Relaxed structures: CrNbN2

In CrNbN2, the spins of the Cr atoms were started parallel, alternating in sign from one plane of Cr to the next, or absent. Indices refer to the conventional cell of the ordered crystal (P4/mmm). On the cubic axes of the simpler crystal in which Cr and Nb aren't told apart, (001) is of the type {100}, (100) is of the type {110} and (110) is of the type {100}. The atoms, the lattice and the sizes of the moments relaxed in each state.

CrNbN2 (P4/mmm), spins ferromagnetic, unstable to distortion according to a learned potential, relaxed in PBEsol (VASP):
{"group": "P4/mmm", "cell": {"a": 3.026, "c": 4.217}, "sites": [["Cr", "1c", 0.5, 0.5, 0], ["N", "1a", 0, 0, 0], ["N", "1d", 0.5, 0.5, 0.5], ["Nb", "1b", 0, 0, 0.5]]}

CrNbN2 (P4/mmm), spins alternating (001) planes, relaxed in PBEsol (VASP):
{"group": "P4/mmm", "cell": {"a": 3.025, "c": 4.213}, "sites": [["Cr", "1c", 0.5, 0.5, 0], ["N", "1a", 0, 0, 0], ["N", "1d", 0.5, 0.5, 0.5], ["Nb", "1b", 0, 0, 0.5]]}

CrNbN2 (started in P4/mmm), spins alternating (100) planes, relaxed in PBEsol (VASP):
{"group": "Pmmm", "cell": {"a": 2.994, "b": 3.045, "c": 4.228}, "sites": [["Cr", "1f", 0.5, 0.5, 0], ["N", "1a", 0, 0, 0], ["N", "1h", 0.5, 0.5, 0.5], ["Nb", "1c", 0, 0, 0.5]]}

CrNbN2 (P4/mmm), spins alternating (110) planes, relaxed in PBEsol (VASP):
{"group": "P4/mmm", "cell": {"a": 3.025, "c": 4.232}, "sites": [["Cr", "1c", 0.5, 0.5, 0], ["N", "1a", 0, 0, 0], ["N", "1d", 0.5, 0.5, 0.5], ["Nb", "1b", 0, 0, 0.5]]}

CrNbN2 (P4/mmm), no spin, relaxed in PBEsol (VASP):
{"group": "P4/mmm", "cell": {"a": 2.996, "c": 4.198}, "sites": [["Cr", "1c", 0.5, 0.5, 0], ["N", "1a", 0, 0, 0], ["N", "1d", 0.5, 0.5, 0.5], ["Nb", "1b", 0, 0, 0.5]]}
